Relaxed structures: Nb4Pt5Ge5

One point defect at a time was put into Nb4Pt5Ge5: Ge vacancy (4-fold site); Nb vacancy; O interstitial. The perfect cell has 28 atoms. Its lattice was held, and the atoms relaxed.

Nb4Pt5Ge5 (P1), relaxed in r2SCAN:
28
Lattice="-4.7347 4.7347 3.015 4.7347 4.7347 3.015 0 9.4694 -6.0301" pbc="T T T"
Nb -0.94 11.367 -4.521
Pt 0.997 12.213 -3.099
Pt -2.743 10.467 -2.931
Ge 0.869 7.428 -1.485
Nb -1.898 8.529 -1.509
Nb 1.898 10.41 -1.509
Ge -0.869 11.51 -1.485
Nb -3.794 12.307 -1.506
Ge 2.694 13.335 -1.53
Ge -2.693 15.073 -1.53
Pt 3.737 11.461 -0.084
Pt 0 0 0
Pt 0 9.469 0
Pt 1.992 5.732 0.084
Pt -1.992 13.207 0.084
Nb 2.837 3.794 1.506
Ge 0 4.735 1.507
Nb -2.837 5.675 1.506
Ge 3.866 6.776 1.53
Nb 0.94 7.572 1.509
Ge -2.041 8.601 1.485
Ge 2.041 10.338 1.486
Nb -0.94 11.367 1.509
Ge 0 14.204 1.507
Pt -0.997 6.726 2.931
Pt 0.997 12.213 2.931
Pt 2.743 8.472 3.099
Ge 0.869 7.428 4.545

Nb4Pt5Ge5 (started in P1), relaxed in PBEsol (doubtful: it relaxed to a cell whose proportions differ from the given one's by over 8%):
{"group": "I-4", "cell": {"a": 9.427, "c": 5.998}, "sites": [["Ge", "2d", 0, 0.5, 0.75], ["Ge", "8g", 0.0919, 0.7849, 0.2538], ["Nb", "8g", 0.0995, 0.7997, 0.75], ["Pt", "2b", 0, 0, 0.5], ["Pt", "8g", 0.1049, 0.2901, 0.9863]]}

Nb4Pt5Ge5 (started in P1), relaxed in r2SCAN+rVV10:
{"group": "I-4", "cell": {"a": 9.44, "c": 6.014}, "sites": [["Ge", "2d", 0, 0.5, 0.75], ["Ge", "8g", 0.0918, 0.7842, 0.2536], ["Nb", "8g", 0.0993, 0.7997, 0.7502], ["Pt", "2b", 0, 0, 0.5], ["Pt", "8g", 0.1051, 0.29, 0.9863]]}

A neutral Ge vacancy (4-fold site) in Nb4Pt5Ge5 (P1), 28-atom cell, relaxed in r2SCAN:
27
Lattice="-4.7347 4.7347 3.015 4.7347 4.7347 3.015 0 9.4694 -6.0301" pbc="T T T"
Nb -0.966 11.323 -4.519
Pt 1 12.205 -3.134
Pt -2.76 10.443 -2.918
Ge -2.699 15.081 -1.567
Ge 0.859 7.426 -1.467
Nb -1.904 8.523 -1.5
Nb 1.883 10.441 -1.523
Ge -0.882 11.54 -1.502
Nb -3.802 12.296 -1.496
Ge 2.685 13.328 -1.537
Pt 3.73 11.456 -0.072
Pt -0.002 9.489 -0.01
Pt -0.002 18.911 0.013
Pt 2.028 5.746 0.099
Pt -2.006 13.222 0.081
Nb 2.884 3.753 1.472
Nb -2.867 5.7 1.515
Nb 1.008 7.628 1.513
Ge -2.041 8.589 1.466
Ge 2.046 10.345 1.501
Nb -0.959 11.368 1.503
Ge -0.022 14.203 1.513
Ge 3.87 6.755 1.571
Pt -0.964 6.729 2.884
Pt 0.97 12.22 2.93
Pt 2.758 8.48 3.146
Ge 0.888 7.414 4.562

A neutral Ge vacancy (4-fold site) in Nb4Pt5Ge5 (P1), 28-atom cell, relaxed in PBEsol (doubtful: it relaxed to a cell whose proportions differ from the given one's by over 8%):
27
Lattice="-4.7134 4.7134 2.9991 4.7134 4.7134 2.9991 0 9.4268 -5.9982" pbc="T T T"
Nb -0.957 11.263 -4.5
Pt 0.996 12.15 -3.128
Pt -2.749 10.39 -2.907
Ge -2.678 15.006 -1.565
Ge 0.849 7.401 -1.453
Nb -1.897 8.486 -1.488
Nb 1.87 10.397 -1.516
Ge -0.879 11.486 -1.495
Nb -3.784 12.239 -1.49
Ge 2.674 13.266 -1.536
Pt 3.714 11.406 -0.073
Pt -0.006 9.455 -0.005
Pt 0.002 18.821 0.005
Pt -1.946 3.739 0.135
Pt 1.995 5.71 0.114
Pt -1.996 13.161 0.082
Nb 2.879 3.726 1.46
Nb -2.853 5.677 1.506
Nb 1.012 7.612 1.516
Ge -2.035 8.551 1.459
Ge 2.035 10.307 1.494
Nb -0.972 11.311 1.511
Ge -0.025 14.139 1.503
Ge 3.849 6.723 1.565
Pt -0.949 6.693 2.859
Pt 0.956 12.17 2.917
Ge 0.894 7.381 4.53

A neutral Ge vacancy (4-fold site) in Nb4Pt5Ge5 (P1), 28-atom cell, relaxed in r2SCAN+rVV10:
27
Lattice="-4.7201 4.7201 3.0069 4.7201 4.7201 3.0069 0 9.4402 -6.0138" pbc="T T T"
Nb -0.961 11.291 -4.508
Pt 0.993 12.179 -3.125
Pt -2.753 10.41 -2.912
Ge -2.689 15.035 -1.56
Ge 0.855 7.398 -1.463
Nb -1.898 8.498 -1.496
Nb 1.873 10.413 -1.52
Ge -0.88 11.509 -1.498
Nb -3.792 12.258 -1.491
Ge 2.676 13.288 -1.532
Pt 3.718 11.417 -0.07
Pt -0.003 9.459 -0.009
Pt -0.001 18.853 0.013
Pt -1.964 3.737 0.127
Pt 2.017 5.722 0.099
Pt -1.999 13.183 0.081
Nb 2.877 3.739 1.465
Nb -2.856 5.68 1.51
Nb 1.006 7.602 1.509
Ge -2.036 8.56 1.465
Ge 2.041 10.313 1.497
Nb -0.957 11.332 1.5
Ge -0.023 14.16 1.509
Ge 3.859 6.736 1.565
Pt -0.955 6.697 2.878
Pt 0.965 12.186 2.924
Ge 0.888 7.39 4.547

A neutral Nb vacancy in Nb4Pt5Ge5 (P1), 28-atom cell, relaxed in r2SCAN:
27
Lattice="-4.7347 4.7347 3.015 4.7347 4.7347 3.015 0 9.4694 -6.0301" pbc="T T T"
Nb -0.913 11.354 -4.476
Pt 1.02 12.229 -3.046
Pt -2.733 10.504 -2.89
Nb -1.92 8.502 -1.559
Ge 0.835 7.397 -1.511
Nb -3.848 12.337 -1.518
Ge 2.681 13.365 -1.53
Ge -2.698 15.098 -1.491
Ge -0.82 11.534 -1.447
Pt 3.645 11.414 -0.192
Pt -0.038 9.442 0.003
Pt 1.992 5.701 0.072
Pt -2.055 13.25 0.125
Ge 2.016 10.314 1.434
Nb 2.881 3.77 1.52
Ge 0.02 4.732 1.519
Nb -2.819 5.677 1.5
Ge 3.873 6.77 1.528
Nb 0.981 7.581 1.499
Ge -2.041 8.587 1.481
Nb -0.936 11.377 1.506
Ge -0.009 14.196 1.503
Pt -0.966 6.714 2.921
Pt 1.004 12.206 2.93
Pt -4.718 4.77 3.004
Pt 2.774 8.46 3.118
Ge 0.894 7.451 4.551

A neutral Nb vacancy in Nb4Pt5Ge5 (P1), 28-atom cell, relaxed in PBEsol (doubtful: it relaxed to a cell whose proportions differ from the given one's by over 8%):
27
Lattice="-4.7134 4.7134 2.9991 4.7134 4.7134 2.9991 0 9.4268 -5.9982" pbc="T T T"
Nb -0.907 11.305 -4.451
Pt 1.017 12.165 -3.019
Pt -2.725 10.458 -2.873
Nb -1.906 8.459 -1.556
Ge 0.823 7.356 -1.504
Nb -3.831 12.287 -1.504
Ge 2.675 13.312 -1.526
Ge -2.687 15.032 -1.486
Ge -0.824 11.491 -1.432
Pt 3.618 11.351 -0.205
Pt -0.032 9.403 -0.007
Pt 1.98 5.667 0.071
Pt -2.049 13.205 0.137
Ge 2 10.269 1.427
Nb 2.868 3.749 1.516
Ge 0.023 4.705 1.52
Nb -2.804 5.654 1.492
Ge 3.854 6.736 1.517
Nb 0.978 7.547 1.487
Ge -2.022 8.546 1.468
Nb -0.938 11.325 1.497
Ge -0.004 14.129 1.491
Pt -0.956 6.68 2.908
Pt 0.998 12.155 2.912
Pt -4.695 4.752 2.988
Pt 2.765 8.425 3.098
Ge 0.892 7.425 4.529

A neutral Nb vacancy in Nb4Pt5Ge5 (P1), 28-atom cell, relaxed in r2SCAN+rVV10:
27
Lattice="-4.7201 4.7201 3.0069 4.7201 4.7201 3.0069 0 9.4402 -6.0138" pbc="T T T"
Nb -0.908 11.318 -4.462
Pt 1.019 12.185 -3.029
Pt -2.728 10.473 -2.882
Nb -1.911 8.476 -1.557
Ge 0.824 7.362 -1.511
Nb -3.839 12.302 -1.51
Ge 2.67 13.327 -1.525
Ge -2.685 15.053 -1.486
Ge -0.822 11.511 -1.438
Pt 3.623 11.37 -0.201
Pt -0.031 9.417 -0.006
Pt 1.983 5.679 0.069
Pt -2.055 13.22 0.136
Ge 2.012 10.281 1.431
Nb 2.873 3.756 1.517
Ge 0.023 4.713 1.521
Nb -2.809 5.66 1.495
Ge 3.862 6.751 1.521
Nb 0.98 7.559 1.492
Ge -2.031 8.56 1.474
Nb -0.935 11.342 1.501
Ge -0.01 14.152 1.497
Pt -0.958 6.69 2.914
Pt 1.001 12.171 2.921
Pt -4.702 4.757 2.996
Pt 2.77 8.435 3.107
Ge 0.893 7.427 4.538

A neutral O interstitial in Nb4Pt5Ge5 (P1), 28-atom cell, relaxed in r2SCAN:
29
Lattice="-4.7347 4.7347 3.015 4.7347 4.7347 3.015 0 9.4694 -6.0301" pbc="T T T"
Pt -0.003 9.449 -5.918
Nb -1.06 11.669 -4.614
Pt 0.982 12.208 -2.98
Pt -0.925 6.741 -2.892
Pt -2.69 10.507 -2.792
Ge -2.757 15.103 -1.465
Nb 1.945 10.472 -1.362
Ge 2.732 13.367 -1.366
Ge 0.932 7.541 -1.286
Nb -1.825 8.578 -1.319
Ge -0.836 11.525 -1.349
Nb -3.728 12.367 -1.309
Ge 0.503 16.636 -1.089
Pt -0.549 4.423 -0.705
Pt -3.693 7.526 0.111
Pt 1.965 5.804 0.229
Pt 0.079 9.525 0.196
Pt -1.92 13.269 0.237
Nb -2.671 5.335 1.421
Nb 2.785 3.828 1.609
Ge -1.961 8.614 1.644
Ge 0.012 4.781 1.739
Ge 3.913 6.713 1.682
Ge 2.049 10.392 1.681
Nb -0.912 11.415 1.684
Ge 0.069 14.235 1.691
Nb 1.243 7.743 1.917
Pt -0.993 6.737 3.022
O 1.896 8.025 3.91

A neutral O interstitial in Nb4Pt5Ge5 (P1), 28-atom cell, relaxed in PBEsol (doubtful: it relaxed to a cell whose proportions differ from the given one's by over 8%):
29
Lattice="-4.7134 4.7134 2.9991 4.7134 4.7134 2.9991 0 9.4268 -5.9982" pbc="T T T"
Pt -0.004 9.406 -5.89
Nb -1.069 11.615 -4.594
Pt 0.97 12.153 -2.967
Pt -0.911 6.703 -2.865
Pt -2.671 10.453 -2.78
Ge -2.744 15.036 -1.46
Ge 2.725 13.296 -1.361
Ge 0.932 7.519 -1.278
Nb -1.814 8.538 -1.305
Nb 1.938 10.43 -1.349
Ge -0.83 11.474 -1.334
Nb -3.706 12.312 -1.303
Ge 0.477 16.543 -1.071
Pt -0.53 4.408 -0.732
Pt -3.68 7.502 0.124
Pt 1.944 5.777 0.224
Pt 0.082 9.487 0.202
Pt -1.903 13.219 0.234
Nb -2.668 5.293 1.413
Nb 2.768 3.809 1.596
Ge -1.952 8.587 1.637
Ge 0.013 4.757 1.715
Ge 3.889 6.679 1.669
Ge 2.04 10.351 1.679
Nb -0.906 11.368 1.681
Ge 0.073 14.174 1.686
Nb 1.238 7.711 1.919
Pt -0.99 6.702 2.993
O 1.894 7.989 3.885

A neutral O interstitial in Nb4Pt5Ge5 (P1), 28-atom cell, relaxed in r2SCAN+rVV10:
29
Lattice="-4.7201 4.7201 3.0069 4.7201 4.7201 3.0069 0 9.4402 -6.0138" pbc="T T T"
Pt -0.003 9.42 -5.903
Nb -1.058 11.632 -4.602
Pt 0.977 12.173 -2.97
Pt -0.918 6.716 -2.88
Pt -2.68 10.471 -2.786
Ge -2.747 15.057 -1.46
Nb 1.94 10.441 -1.356
Ge 2.722 13.324 -1.362
Ge 0.932 7.52 -1.284
Nb -1.818 8.549 -1.314
Ge -0.833 11.492 -1.344
Nb -3.715 12.329 -1.306
Ge 0.496 16.576 -1.084
Pt -0.539 4.413 -0.713
Pt -3.684 7.507 0.116
Pt 1.954 5.785 0.225
Pt 0.079 9.495 0.197
Pt -1.908 13.233 0.233
Nb -2.667 5.317 1.418
Nb 2.775 3.817 1.604
Ge -1.957 8.589 1.64
Ge 0.011 4.766 1.734
Ge 3.898 6.692 1.676
Ge 2.043 10.36 1.679
Nb -0.909 11.381 1.68
Ge 0.071 14.192 1.686
Nb 1.239 7.719 1.913
Pt -0.991 6.714 3.012
O 1.889 7.999 3.9
